Relaxed structures from a DFT study of Zn on La's site in La2O3 (P-3m1)

They can include metastable forms and reference structures, such as a clean host or a free molecule. Learned potentials proposed many of the starting structures, and made any amorphous part.

A periodic cell (La23O36Zn, charge -1), relaxed in r2SCAN:
60
Lattice="7.8705 0 -6.1266 -3.9353 6.8161 -6.1266 3.9353 6.8161 6.1266" pbc="T T T"
O 1.908 5.741 -8.317
O 5.935 5.747 -8.331
O 3.936 9.095 -7.877
La 3.939 4.542 -7.63
La 5.924 7.933 -7.578
La 1.937 7.953 -7.582
O 5.666 3.561 -6.28
O 3.91 6.676 -6.096
O 7.861 6.683 -6.081
O -0.112 6.888 -6.082
O 6.049 10.289 -6.092
La 3.934 9.088 -4.688
La 4.035 2.253 -4.609
La 5.92 5.58 -4.612
La 1.962 5.662 -4.608
La -2.012 5.782 -4.609
La -0.097 9.125 -4.615
La 7.88 9.098 -4.611
La 5.989 12.563 -4.619
O 3.96 11.362 -4.051
O -0.042 4.542 -3.977
O 5.886 7.927 -4.042
O 1.956 7.974 -4.04
O 6.152 1.279 -3.948
Zn 7.872 2.276 -3.886
O 7.869 4.264 -3.948
O 3.921 4.516 -3.942
O -2.212 8.099 -3.944
O 7.902 11.361 -3.926
O 3.932 9.09 -2.265
O 3.969 2.211 -2.212
O -0.001 2.268 -2.163
O 1.926 5.711 -2.212
O 5.983 5.701 -2.183
O 9.77 5.684 -2.202
O -0.02 9.012 -2.188
O 7.858 9.042 -2.214
O 2.015 12.521 -2.221
La 1.987 7.959 -1.555
La 5.887 7.971 -1.558
La 3.927 11.342 -1.564
La 1.963 1.162 -1.494
La -0.02 4.522 -1.492
La 3.93 4.54 -1.514
La 7.884 4.578 -1.452
La 9.848 7.961 -1.5
La 0.005 11.366 -1.508
O 2.225 3.545 -0.148
O 3.961 6.853 -0.076
O 1.976 10.18 -0.072
O 5.85 10.236 -0.074
O 0.004 13.334 -0.129
O 5.781 3.488 0.035
O 7.991 6.885 0.043
La 1.901 5.604 1.526
La 5.892 5.694 1.513
La 3.93 9.091 1.492
O 1.982 7.922 2.146
O 5.917 7.988 2.142
O 3.918 4.575 2.187

A periodic cell (La23O36Zn, charge +1), relaxed in r2SCAN:
60
Lattice="7.8705 0 -6.1266 -3.9353 6.8161 -6.1266 3.9353 6.8161 6.1266" pbc="T T T"
O 1.878 5.851 -8.43
O 5.898 5.701 -8.306
O 3.797 8.967 -8.31
La 3.87 4.585 -7.681
La 5.824 7.902 -7.592
La 1.937 7.94 -7.336
O 5.531 3.559 -6.212
O 2.01 3.49 -6.056
O -0.019 6.846 -6.078
O 3.896 6.791 -6.128
O 7.82 6.754 -6.067
O 1.969 10.218 -6.126
O 5.754 10.27 -6.07
O 7.046 0.971 -5.258
La 3.856 2.378 -4.728
La 5.804 12.42 -4.668
La 5.915 5.582 -4.638
La -1.973 5.706 -4.571
La 7.831 9.052 -4.614
La 1.944 5.665 -4.503
La -0.067 9.113 -4.541
La 3.91 9.1 -4.534
Zn 8.173 2.324 -4.166
O 7.933 4.257 -4.132
O 5.853 7.909 -3.969
O -2.048 8.012 -3.954
O 7.827 11.367 -4.028
O -0.038 4.549 -3.89
O 3.912 4.587 -3.875
O 1.934 7.969 -3.906
O 3.857 11.369 -3.892
O 4.128 2.162 -2.363
O 6.022 5.661 -2.201
O 7.804 9.076 -2.214
O -0.035 2.289 -2.124
O 1.923 5.684 -2.082
O 9.769 5.68 -2.145
O -0.068 9.081 -2.059
O 3.935 9.107 -2.102
O 1.901 12.574 -2.075
La 7.855 4.424 -1.551
La 2.028 1.265 -1.503
La 3.979 4.514 -1.49
La 1.949 7.95 -1.455
La 5.878 7.914 -1.535
La 9.79 8.015 -1.468
La -0.028 11.342 -1.488
La 3.883 11.419 -1.48
La -0.03 4.527 -1.413
O 2.314 3.367 -0.158
O 3.989 6.774 0.006
O 11.763 6.823 0.006
O 1.977 10.263 -0.008
O 7.923 6.913 0.176
La 1.955 5.653 1.527
La 3.892 9.117 1.535
La 5.866 5.754 1.562
O 1.943 7.936 2.133
O 5.867 8.03 2.183
O 3.928 4.56 2.258

A periodic cell (La23O36Zn, charge +3, atomic moments summing to 1.8 μB), relaxed in r2SCAN:
60
Lattice="7.8705 0 -6.1266 -3.9353 6.8161 -6.1266 3.9353 6.8161 6.1266" pbc="T T T"
O 1.903 5.836 -8.395
O 3.801 8.973 -8.359
O 5.887 5.67 -8.303
La 3.834 4.608 -7.703
La 5.837 7.875 -7.58
La 1.943 7.939 -7.324
O 5.643 3.485 -6.262
O 7.777 0.1 -6.052
O 2.028 3.467 -6.064
O 7.798 6.736 -6.08
O 3.917 6.784 -6.142
O -0.005 6.852 -6.076
O 1.993 10.225 -6.129
O 5.749 10.299 -6.064
O 7.055 1.069 -5.243
La 3.832 2.34 -4.697
La 5.777 12.432 -4.651
La -1.956 5.665 -4.568
La 5.906 5.66 -4.616
La 7.834 9.087 -4.618
La 1.964 5.653 -4.512
La -0.039 9.091 -4.531
La 3.914 9.117 -4.503
Zn 8.25 2.366 -4.15
O 7.886 4.241 -4.171
O 5.863 7.931 -3.955
O -2.055 8.008 -3.969
O 7.811 11.404 -4.018
O -0.022 4.54 -3.905
O 3.947 4.561 -3.899
O 1.944 7.96 -3.916
O 3.85 11.388 -3.863
O 4.12 2.158 -2.34
O 6.005 5.679 -2.188
O 9.762 5.667 -2.175
O 7.811 9.115 -2.209
O -0.034 2.257 -2.134
O 1.948 5.664 -2.098
O -0.068 9.053 -2.068
O 3.926 9.114 -2.072
O 1.868 12.581 -2.044
La 2.018 1.247 -1.525
La 7.847 4.445 -1.536
La 3.996 4.522 -1.511
La 1.954 7.932 -1.456
La 5.877 7.949 -1.51
La 9.766 7.99 -1.536
La -0.044 11.305 -1.5
La 3.861 11.414 -1.46
La -0.012 4.512 -1.445
O 2.273 3.42 -0.141
O 3.962 6.753 0.025
O 1.943 10.266 0.018
O 7.94 6.915 0.156
La 1.969 5.645 1.499
La 3.885 9.102 1.536
La 5.839 5.73 1.569
O 1.921 7.92 2.122
O 5.879 8.016 2.179
O 3.923 4.528 2.251

A periodic cell (La23O36Zn, atomic moments summing to 0.9 μB), relaxed in r2SCAN:
60
Lattice="7.8705 0 -6.1266 -3.9353 6.8161 -6.1266 3.9353 6.8161 6.1266" pbc="T T T"
O 1.889 5.84 -8.368
O 5.92 5.755 -8.351
O 3.816 9.012 -8.174
La 3.902 4.578 -7.654
La 5.829 7.943 -7.602
La 1.947 7.944 -7.322
O 5.623 3.699 -6.273
O 7.793 13.402 -6.207
O 2.029 3.467 -6.1
O 7.86 6.732 -6.062
O 3.918 6.774 -6.102
O -0.076 6.88 -6.081
O 5.831 10.273 -6.099
O 6.436 1.231 -4.847
La 3.999 2.312 -4.707
La 5.933 5.6 -4.637
La -1.999 5.741 -4.595
La -0.114 9.109 -4.561
La 3.937 9.1 -4.555
La 7.885 9.058 -4.586
La 5.872 12.467 -4.633
La 1.97 5.639 -4.531
Zn 7.932 2.278 -4.106
O 7.92 4.271 -4.063
O 5.895 7.945 -3.974
O 1.941 7.963 -3.97
O -2.168 8.061 -3.983
O 7.849 11.349 -3.971
O -0.039 4.546 -3.933
O 3.922 4.529 -3.906
O 3.896 11.356 -3.908
O 4.144 2.151 -2.347
O 5.993 5.673 -2.217
O 9.774 5.694 -2.177
O 7.878 9.051 -2.167
O -0.005 2.276 -2.121
O 1.935 5.687 -2.132
O -0.056 9.049 -2.107
O 3.937 9.097 -2.136
O 1.95 12.549 -2.134
La 2.045 1.237 -1.515
La 3.983 4.512 -1.502
La 7.864 4.495 -1.514
La 1.965 7.946 -1.491
La 5.914 7.919 -1.517
La -0.019 11.345 -1.497
La 3.897 11.394 -1.495
La -0.048 4.541 -1.449
La 9.866 7.973 -1.401
O 2.331 3.372 -0.194
O 5.856 3.441 0.019
O 3.998 6.801 -0.012
O 1.971 10.235 -0.036
O 7.823 6.802 0.075
La 1.937 5.643 1.531
La 5.884 5.724 1.538
La 3.932 9.098 1.526
O 1.989 7.933 2.139
O 3.915 4.551 2.237
O 5.932 8.035 2.167

A periodic cell (La23O36Zn, charge +2, atomic moments summing to 0.9 μB), relaxed in r2SCAN:
60
Lattice="7.8705 0 -6.1266 -3.9353 6.8161 -6.1266 3.9353 6.8161 6.1266" pbc="T T T"
O 1.903 5.842 -8.406
O 5.903 5.667 -8.294
O 3.808 8.963 -8.309
La 3.852 4.606 -7.69
La 5.836 7.882 -7.586
La 1.949 7.947 -7.32
O 5.591 3.517 -6.236
O 7.792 0.049 -6.066
O 2.029 3.472 -6.059
O 7.813 6.745 -6.07
O -0.004 6.837 -6.065
O 3.911 6.773 -6.132
O 1.981 10.229 -6.12
O 5.762 10.296 -6.051
O 7.045 1.025 -5.246
La 3.828 2.342 -4.696
La 5.788 12.427 -4.661
La -1.952 5.691 -4.564
La 5.918 5.651 -4.61
La 7.833 9.075 -4.615
La 1.961 5.664 -4.51
La -0.056 9.106 -4.536
La 3.909 9.121 -4.519
O 7.903 4.245 -4.156
Zn 8.216 2.332 -4.145
O 5.859 7.936 -3.956
O -2.039 7.996 -3.953
O 7.822 11.392 -4.004
O -0.019 4.54 -3.891
O 3.942 4.568 -3.898
O 1.944 7.968 -3.909
O 3.857 11.387 -3.87
O 4.129 2.156 -2.352
O 6.026 5.681 -2.193
O 9.768 5.666 -2.158
O 7.814 9.107 -2.207
O -0.041 2.27 -2.118
O 1.947 5.685 -2.097
O -0.065 9.073 -2.054
O 3.931 9.119 -2.085
O 1.886 12.581 -2.05
La 2.031 1.264 -1.49
La 7.849 4.42 -1.548
La 3.991 4.516 -1.498
La 1.954 7.946 -1.455
La 5.876 7.937 -1.518
La 9.769 7.981 -1.523
La -0.034 11.327 -1.488
La 3.875 11.427 -1.462
La 0.013 4.523 -1.427
O 2.303 3.391 -0.157
O 3.982 6.77 0.017
O 1.964 10.275 0.015
O 7.936 6.926 0.171
La 1.962 5.638 1.511
La 3.887 9.108 1.536
La 5.852 5.744 1.569
O 1.93 7.925 2.124
O 5.865 8.023 2.197
O 3.927 4.549 2.263

A periodic cell (La23O36Zn, charge -3), relaxed in r2SCAN:
60
Lattice="7.8705 0 -6.1266 -3.9353 6.8161 -6.1266 3.9353 6.8161 6.1266" pbc="T T T"
O 1.942 5.656 -8.337
O 5.957 5.672 -8.216
La 1.923 7.906 -7.666
La 5.968 7.942 -7.668
La 3.923 4.519 -7.622
O 3.936 9.089 -7.534
O 5.478 3.481 -6.183
O -0.011 6.752 -6.16
O 3.86 6.576 -6.053
O 6.153 10.277 -6.051
Zn 7.869 2.275 -4.989
La 3.939 9.084 -4.811
La 3.959 2.242 -4.572
La 5.852 5.592 -4.645
La -1.951 5.715 -4.571
La 1.951 5.682 -4.638
La 7.878 9.072 -4.636
La -0.046 9.175 -4.641
La 6.004 12.495 -4.642
O 5.869 7.921 -4.087
O 1.964 7.997 -4.085
O 3.981 11.338 -4.091
O 5.845 1.087 -3.882
O 0.001 4.52 -3.914
O 3.882 4.502 -3.898
O 7.856 4.617 -3.88
O -1.893 7.928 -3.883
O 7.934 11.335 -3.897
O 3.938 9.088 -2.302
O 0.001 2.271 -2.205
O 1.918 5.734 -2.228
O 5.891 5.717 -2.212
O 7.849 9.019 -2.227
O 0.042 9.078 -2.21
O 2.044 12.513 -2.23
O 3.896 2.234 -2.089
O 9.825 5.731 -2.085
La 1.998 7.968 -1.564
La 5.878 7.964 -1.565
La 3.942 11.329 -1.566
La 3.917 4.569 -1.495
La 7.85 4.606 -1.538
La 0.034 11.362 -1.494
La 1.907 1.104 -1.427
La 0.057 4.507 -1.428
La 9.843 8.019 -1.429
O 2.239 3.742 -0.055
O 3.955 6.907 -0.058
O 2.045 10.161 -0.057
O 5.815 10.192 -0.058
O 0.154 13.224 -0.055
O 0.062 6.836 -0.032
O 7.823 6.858 -0.034
O 5.732 3.591 0.069
La 5.916 5.69 1.488
La 3.938 9.088 1.506
La 1.928 5.674 1.558
O 3.926 4.61 2.231
O 1.988 7.963 2.213
O 5.887 7.96 2.209

A periodic cell (La23O36Zn, charge -2, atomic moments summing to 0.6 μB), relaxed in r2SCAN:
60
Lattice="7.8705 0 -6.1266 -3.9353 6.8161 -6.1266 3.9353 6.8161 6.1266" pbc="T T T"
O 1.91 5.719 -8.338
O 5.951 5.721 -8.294
La 3.926 4.532 -7.623
La 1.944 7.944 -7.632
La 5.925 7.936 -7.627
O 3.937 9.087 -7.462
O 5.574 3.532 -6.235
O 3.902 6.55 -6.054
O 7.886 6.707 -6.088
O -0.097 6.858 -6.086
O 6.149 10.326 -6.055
La 3.938 9.086 -4.763
La 4.029 2.243 -4.592
Zn 7.872 2.271 -4.621
La 5.886 5.579 -4.638
La 1.963 5.667 -4.627
La -1.988 5.775 -4.589
La 7.885 9.09 -4.628
La -0.077 9.151 -4.635
La 6.001 12.53 -4.639
O 5.876 7.931 -4.071
O 1.966 7.987 -4.069
O 3.969 11.343 -4.074
O -0.032 4.535 -3.966
O 6.129 1.253 -3.91
O 7.864 4.287 -3.909
O 3.906 4.499 -3.907
O -2.182 8.088 -3.906
O 7.926 11.355 -3.905
O 3.937 9.088 -2.27
O 3.948 2.211 -2.172
O 0 2.272 -2.217
O 1.917 5.72 -2.222
O 5.966 5.712 -2.21
O 9.781 5.699 -2.168
O 0 9.018 -2.206
O 7.862 9.024 -2.225
O 2.031 12.523 -2.225
La 1.996 7.957 -1.564
La 5.887 7.971 -1.566
La 3.929 11.335 -1.568
La 1.929 1.144 -1.465
La 0.015 4.506 -1.463
La 3.931 4.559 -1.496
La 7.875 4.569 -1.502
La 9.862 7.983 -1.465
La 0.019 11.358 -1.496
O 2.239 3.628 -0.11
O 3.978 6.872 -0.083
O 1.999 10.164 -0.083
O 5.835 10.231 -0.085
O 0.06 13.285 -0.106
O 7.956 6.884 0.037
O 5.692 3.568 0.069
La 1.898 5.612 1.538
La 5.896 5.691 1.498
La 3.936 9.088 1.487
O 3.913 4.59 2.222
O 1.991 7.925 2.158
O 5.913 7.985 2.157

A periodic cell (La23O36Zn, charge -2, atomic moments summing to 0.6 μB), relaxed in r2SCAN:
60
Lattice="7.8705 0 -6.1266 -3.9353 6.8161 -6.1266 3.9353 6.8161 6.1266" pbc="T T T"
O 1.997 5.722 -8.357
O 5.973 5.652 -8.278
La 1.968 7.949 -7.659
La 5.994 7.911 -7.719
La 3.969 4.518 -7.638
O 3.994 9.07 -7.481
O 0.042 6.792 -6.179
O 5.678 3.473 -6.133
O 3.939 6.532 -6.059
O 6.16 10.381 -6.032
Zn 7.315 2.576 -4.896
La 3.995 9.147 -4.79
La 2.001 5.705 -4.651
La 5.863 5.663 -4.655
La 7.91 9.11 -4.658
La 6.04 12.547 -4.656
La 3.954 2.264 -4.583
La -1.919 5.724 -4.609
La -0.027 9.157 -4.643
O 2.016 8.034 -4.105
O 5.904 7.985 -4.083
O 4 11.393 -4.064
O 7.792 4.335 -3.968
O 0.033 4.53 -3.973
O 6.042 1.285 -3.941
O 3.915 4.508 -3.918
O -1.824 7.903 -3.92
O 7.96 11.368 -3.925
O 3.977 9.136 -2.28
O 0.001 2.268 -2.218
O 9.762 5.662 -2.217
O 1.953 5.769 -2.242
O 5.953 5.75 -2.246
O 7.91 9.048 -2.239
O 0.066 9.079 -2.194
O 2.047 12.533 -2.206
O 3.941 2.225 -2.143
La 2.055 7.999 -1.586
La 5.919 7.992 -1.58
La 3.98 11.387 -1.577
La 0.083 4.516 -1.501
La 3.951 4.581 -1.523
La 7.835 4.565 -1.544
La 9.872 7.932 -1.514
La 0.022 11.389 -1.541
La 1.923 1.156 -1.438
O 2.225 3.67 -0.159
O 0.015 13.316 -0.169
O 4.004 6.912 -0.104
O 5.913 10.211 -0.075
O 5.781 3.637 0.01
O 0.018 6.744 -0.001
O 7.915 6.874 -0.018
O 2.048 10.178 -0.043
La 1.879 5.599 1.505
La 5.921 5.709 1.497
La 3.938 9.079 1.479
O 2 7.904 2.136
O 3.925 4.612 2.168
O 5.903 7.979 2.194

A periodic cell (La23O36Zn, charge -2, atomic moments summing to 0.6 μB), relaxed in r2SCAN:
60
Lattice="7.8705 0 -6.1266 -3.9353 6.8161 -6.1266 3.9353 6.8161 6.1266" pbc="T T T"
O 1.947 5.723 -8.369
O 5.945 5.671 -8.3
La 5.953 7.914 -7.701
La 3.939 4.521 -7.649
La 1.941 7.943 -7.647
O 3.959 9.068 -7.507
O 5.613 3.482 -6.197
O -0.021 6.801 -6.161
O 3.908 6.542 -6.07
O 7.872 6.721 -6.123
O 6.122 10.365 -6.055
Zn 7.492 2.469 -4.797
La 3.958 9.127 -4.794
La 5.853 5.628 -4.677
La 1.967 5.69 -4.655
La 7.883 9.101 -4.67
La 6.006 12.54 -4.666
La 3.968 2.257 -4.604
La -1.96 5.735 -4.618
La -0.066 9.148 -4.648
O 1.978 8.017 -4.106
O 5.878 7.96 -4.1
O 3.969 11.377 -4.078
O 7.796 4.297 -3.963
O -0.005 4.531 -3.979
O 6.078 1.29 -3.939
O 3.898 4.503 -3.925
O -1.948 7.952 -3.925
O 7.928 11.359 -3.937
O 5.947 5.736 -2.258
O 7.873 9.036 -2.263
O 3.947 9.115 -2.294
O 3.931 2.219 -2.166
O -0.016 2.267 -2.227
O 9.746 5.676 -2.218
O 1.928 5.753 -2.25
O 0.026 9.063 -2.201
O 2.017 12.529 -2.227
La 2.016 7.985 -1.588
La 5.892 7.984 -1.591
La 3.94 11.37 -1.583
La 1.911 1.152 -1.457
La 0.041 4.512 -1.496
La 3.93 4.572 -1.521
La 7.832 4.557 -1.533
La 9.85 7.957 -1.506
La -0.003 11.38 -1.531
O 2.203 3.653 -0.153
O 0.009 13.318 -0.159
O 3.983 6.899 -0.109
O 2.025 10.177 -0.073
O 5.87 10.212 -0.09
O 5.747 3.616 0.012
O 7.917 6.887 -0.002
La 1.873 5.606 1.5
La 5.897 5.705 1.481
La 3.927 9.085 1.467
O 1.981 7.913 2.125
O 3.903 4.602 2.179
O 5.896 7.984 2.171

A periodic cell (La23O36Zn, charge -3), relaxed in r2SCAN:
60
Lattice="7.8705 0 -6.1266 -3.9353 6.8161 -6.1266 3.9353 6.8161 6.1266" pbc="T T T"
O 1.922 5.671 -8.308
O 5.932 5.687 -8.211
La 3.904 4.533 -7.604
La 1.891 7.924 -7.648
La 5.945 7.953 -7.649
O 3.911 9.093 -7.503
O 5.455 3.515 -6.153
O -0.032 6.785 -6.136
O 3.858 6.583 -6.022
O 6.129 10.288 -6.033
Zn 7.849 2.392 -4.994
La 3.928 9.099 -4.786
La 5.832 5.605 -4.623
La -1.978 5.741 -4.558
La 1.938 5.701 -4.62
La 7.861 9.087 -4.615
La -0.064 9.183 -4.619
La 5.983 12.517 -4.619
La 3.93 2.263 -4.549
O 5.856 7.941 -4.057
O 1.953 8.014 -4.063
O 3.964 11.353 -4.061
O 5.801 1.095 -3.855
O -0.024 4.542 -3.912
O 3.862 4.521 -3.869
O 7.836 4.573 -3.866
O -1.914 7.948 -3.865
O 7.913 11.349 -3.882
O 3.923 9.101 -2.272
O -0.025 2.291 -2.197
O 5.882 5.731 -2.196
O 1.895 5.75 -2.209
O 7.84 9.034 -2.202
O 0.023 9.084 -2.185
O 2.025 12.528 -2.199
O 3.867 2.256 -2.065
O 9.794 5.74 -2.072
La 3.9 4.591 -1.469
La 7.826 4.61 -1.513
La 1.981 7.983 -1.544
La 5.868 7.975 -1.542
La 3.921 11.343 -1.543
La 0.01 11.372 -1.474
La 1.879 1.127 -1.406
La 0.03 4.531 -1.426
La 9.833 8.027 -1.401
O 0.11 13.24 -0.051
O 2.221 3.757 -0.028
O 0.034 6.831 -0.005
O 3.94 6.916 -0.043
O 7.803 6.867 -0.01
O 2.021 10.168 -0.04
O 5.801 10.205 -0.035
O 5.711 3.614 0.085
La 5.898 5.705 1.515
La 3.914 9.102 1.523
La 1.904 5.678 1.58
O 1.968 7.969 2.228
O 5.861 7.975 2.23
O 3.908 4.622 2.254

A periodic cell (La23O36Zn, charge -3), relaxed in r2SCAN:
60
Lattice="7.8705 0 -6.1266 -3.9353 6.8161 -6.1266 3.9353 6.8161 6.1266" pbc="T T T"
O 1.947 5.673 -8.356
O 5.974 5.636 -8.202
La 1.967 7.905 -7.658
La 5.994 7.907 -7.658
La 3.926 4.509 -7.615
O 3.977 9.084 -7.505
O 5.489 3.475 -6.17
O 3.853 6.561 -6.063
O 0.015 6.761 -6.147
O 6.176 10.307 -6.036
Zn 7.715 2.146 -5.022
La 3.942 9.09 -4.806
La 6.028 12.485 -4.653
La 4.003 2.23 -4.575
La 5.871 5.591 -4.639
La -1.933 5.69 -4.562
La 1.967 5.676 -4.618
La 7.885 9.068 -4.639
La -0.039 9.153 -4.631
O 5.872 7.923 -4.087
O 1.984 7.991 -4.061
O 3.987 11.335 -4.078
O 5.992 1.145 -3.909
O 0.024 4.501 -3.913
O 3.902 4.49 -3.893
O 7.867 4.639 -3.884
O -1.853 7.885 -3.86
O 7.946 11.319 -3.881
O 3.952 9.087 -2.284
O 0.021 2.246 -2.234
O 1.933 5.72 -2.201
O 5.918 5.718 -2.197
O 7.862 9.002 -2.23
O 0.055 9.072 -2.189
O 2.056 12.527 -2.219
O 3.939 2.208 -2.118
O 9.857 5.717 -2.117
La 7.883 4.598 -1.55
La 2.011 7.959 -1.555
La 5.886 7.964 -1.567
La 3.956 11.336 -1.563
La 3.945 4.554 -1.495
La 9.851 7.991 -1.466
La 0.058 11.358 -1.495
La 1.934 1.125 -1.421
La 0.071 4.471 -1.414
O 2.292 3.687 -0.081
O 3.981 6.895 -0.061
O 2.056 10.166 -0.052
O 5.836 10.203 -0.071
O 0.061 6.82 -0.032
O 7.899 6.843 -0.025
O 0.148 13.196 -0.029
O 5.757 3.564 0.069
La 1.948 5.647 1.543
La 5.929 5.683 1.492
La 3.961 9.074 1.495
O 3.953 4.598 2.224
O 1.999 7.944 2.182
O 5.922 7.959 2.184

A periodic cell (La47O72Zn, charge -1), relaxed in r2SCAN:
120
Lattice="-11.8058 -6.8161 0 0 -13.6322 0 -7.8705 0 12.2532" pbc="T T T"
O -11.82 -13.757 0.053
O -3.822 -13.587 0.052
O -7.964 -6.744 0.052
La -9.876 -14.869 1.507
La -5.888 -14.767 1.498
La -11.808 -11.376 1.499
La -7.869 -11.363 1.486
La -3.829 -11.35 1.506
La -1.944 -8.046 1.5
La -9.903 -7.87 1.506
La -5.911 -7.945 1.498
La -7.957 -4.521 1.498
La -3.935 -4.548 1.488
La -1.898 -1.076 1.498
O -9.836 -12.54 2.134
O -5.866 -12.478 2.134
O -7.904 -9.072 2.134
O -5.927 -5.664 2.139
O -1.971 -5.716 2.137
O -3.904 -2.263 2.137
Zn -11.803 -18.178 2.212
O -11.806 -16.184 2.165
O -7.853 -15.89 2.195
O -1.724 -12.362 2.165
O -11.797 -9.114 2.197
O -3.956 -9.088 2.194
O -10.074 -5.542 2.167
O -13.744 -14.79 3.935
O -9.867 -14.793 3.939
O -5.881 -14.757 3.937
O -11.804 -11.388 3.937
O -7.87 -11.363 3.919
O -3.9 -11.378 3.939
O -13.77 -7.921 3.935
O -9.841 -7.918 3.94
O -5.924 -7.945 3.937
O -7.899 -4.561 3.935
O -3.936 -4.546 3.92
O -11.804 -18.179 4.344
La -7.859 -15.903 4.621
La -13.779 -12.51 4.582
La -9.831 -12.512 4.582
La -5.893 -12.487 4.581
La -11.807 -9.102 4.621
La -7.884 -9.09 4.582
La -3.942 -9.082 4.62
La -5.91 -5.674 4.584
La -3.922 -2.273 4.583
La -13.787 -19.327 4.662
La -11.807 -15.887 4.663
La -9.818 -5.691 4.662
O -11.801 -13.636 6.115
O -7.871 -13.634 6.086
O -3.935 -13.629 6.115
O -13.774 -10.224 6.077
O -9.837 -10.227 6.084
O -5.9 -10.23 6.085
O -7.872 -6.822 6.114
O -3.928 -6.82 6.075
O -5.906 -3.416 6.077
O -13.873 -16.975 6.162
O -11.813 -6.939 6.163
O -9.727 -3.357 6.163
La -15.747 -18.161 7.635
La -13.78 -14.777 7.635
La -9.816 -14.772 7.636
La -15.74 -11.363 7.603
La -11.794 -11.393 7.636
La -7.87 -11.364 7.633
La -13.762 -7.959 7.634
La -9.848 -7.97 7.636
La -5.933 -7.95 7.635
La -11.803 -4.546 7.596
La -7.869 -4.535 7.637
La -5.88 -1.115 7.636
O -15.762 -15.881 8.289
O -11.798 -15.928 8.252
O -13.787 -12.492 8.269
O -9.813 -12.491 8.297
O -5.92 -12.481 8.295
O -15.739 -9.107 8.267
O -11.814 -9.122 8.289
O -7.876 -9.118 8.296
O -13.754 -5.668 8.251
O -9.857 -5.675 8.253
O -5.888 -5.676 8.268
O -7.836 -2.267 8.291
O -15.731 -18.2 10.042
O -9.859 -14.766 10.046
O -9.823 -7.936 10.044
O -17.75 -14.749 10.054
O -13.709 -14.747 10.075
O -15.74 -11.363 10.059
O -11.804 -11.411 10.054
O -7.869 -11.365 10.116
O -17.666 -7.929 10.054
O -13.825 -7.913 10.073
O -7.878 -4.613 10.076
O -11.802 -4.546 10.067
La -15.744 -15.895 10.736
La -11.779 -15.91 10.729
La -17.694 -12.51 10.735
La -13.77 -12.483 10.735
La -15.755 -9.097 10.733
La -11.812 -9.101 10.737
La -13.78 -5.659 10.728
La -9.85 -5.702 10.733
La -7.855 -2.277 10.739
La -17.72 -19.295 10.789
La -9.816 -12.492 10.79
La -7.879 -9.115 10.79
O -17.449 -16.898 12.127
O -10.089 -10.078 12.125
O -7.869 -0.301 12.135
O -13.775 -17.022 12.238
O -15.713 -13.628 12.217
O -17.714 -10.256 12.218
O -13.794 -10.206 12.216
O -11.824 -6.832 12.237
O -9.814 -3.42 12.24

A periodic cell (La47O72Zn, charge +1), relaxed in r2SCAN:
120
Lattice="-11.8058 -6.8161 0 0 -13.6322 0 -7.8705 0 12.2532" pbc="T T T"
O -11.785 -13.692 0.007
O -7.868 -6.789 0.017
O -1.933 -3.361 0.045
O -0.02 -0.017 0.03
O -3.827 -13.555 0.148
O -5.839 -10.256 0.072
O -0.792 -12.662 0.869
La -4 -11.284 1.407
La -9.826 -14.831 1.494
La -5.882 -14.748 1.5
La -11.79 -11.39 1.517
La -7.885 -11.373 1.508
La -1.929 -8.067 1.475
La -9.814 -7.93 1.537
La -5.897 -7.946 1.512
La -3.917 -4.583 1.506
La -7.863 -4.517 1.5
La -1.979 -1.233 1.455
Zn -11.476 -18.102 1.949
O -11.75 -16.168 2.019
O -1.951 -5.737 2.14
O -9.879 -5.606 2.101
O -7.833 -15.886 2.185
O -9.836 -12.535 2.168
O -5.907 -12.474 2.158
O -11.79 -9.095 2.164
O -7.875 -9.087 2.159
O -3.951 -9.069 2.206
O -5.892 -5.678 2.169
O -3.925 -2.301 2.154
O -3.748 -11.462 3.809
O -13.777 -7.794 3.831
O -11.925 -18.294 3.932
O -13.698 -14.823 3.903
O -9.872 -14.812 3.934
O -5.882 -14.753 3.935
O -9.82 -7.938 3.928
O -3.909 -4.55 3.949
O -11.807 -11.361 3.964
O -7.862 -11.377 3.957
O -5.901 -7.961 3.964
O -7.877 -4.55 3.958
La -11.796 -15.993 4.593
La -7.85 -15.899 4.612
La -13.768 -12.543 4.581
La -9.834 -12.521 4.604
La -5.843 -12.48 4.577
La -11.818 -9.063 4.595
La -7.859 -9.105 4.611
La -3.904 -9.117 4.594
La -9.849 -5.683 4.607
La -5.889 -5.686 4.603
La -3.915 -2.259 4.589
La -13.756 -19.327 4.917
O -13.75 -17.035 6.111
O -15.693 -13.666 6.062
O -11.793 -13.653 6.141
O -7.86 -13.656 6.135
O -3.948 -13.626 6.126
O -5.797 -10.28 6.051
O -9.832 -10.206 6.104
O -13.798 -10.107 6.086
O -11.781 -6.851 6.1
O -7.874 -6.816 6.122
O -9.892 -3.467 6.089
O -5.892 -3.386 6.098
La -13.743 -14.75 7.615
La -11.789 -11.36 7.612
La -7.867 -11.37 7.643
La -15.756 -11.32 7.61
La -9.805 -7.975 7.622
La -5.876 -7.945 7.62
La -7.863 -4.573 7.61
La -15.744 -18.159 7.672
La -9.842 -14.736 7.654
La -13.789 -7.988 7.682
La -11.751 -4.539 7.677
La -5.931 -1.096 7.656
O -13.799 -12.462 8.24
O -13.738 -5.687 8.235
O -15.711 -15.884 8.281
O -11.781 -15.91 8.312
O -9.827 -12.476 8.278
O -5.898 -12.469 8.333
O -15.799 -9.062 8.326
O -11.8 -9.085 8.27
O -7.82 -9.112 8.269
O -9.817 -5.699 8.301
O -5.881 -5.671 8.26
O -7.882 -2.298 8.291
O -17.709 -14.746 10.046
O -11.832 -11.381 10.033
O -15.686 -18.185 10.053
O -13.701 -14.715 10.081
O -9.829 -14.737 10.125
O -15.744 -11.326 10.078
O -7.865 -11.344 10.115
O -9.78 -7.969 10.057
O -13.826 -7.946 10.092
O -7.868 -4.572 10.079
O -11.768 -4.549 10.099
O -17.778 -7.896 10.172
La -15.71 -15.883 10.737
La -11.797 -15.91 10.737
La -17.688 -12.507 10.733
La -13.797 -12.463 10.694
La -11.795 -9.074 10.711
La -13.749 -5.681 10.744
La -9.82 -5.744 10.748
La -7.892 -2.339 10.709
La -17.666 -19.202 10.8
La -9.85 -12.418 10.797
La -15.802 -9.05 10.761
La -7.819 -9.098 10.779
O -17.445 -16.946 12.097
O -15.727 -13.62 12.23
O -17.718 -10.232 12.245
O -10.181 -10.117 12.182
O -11.803 -6.824 12.218
O -13.74 -3.405 12.225
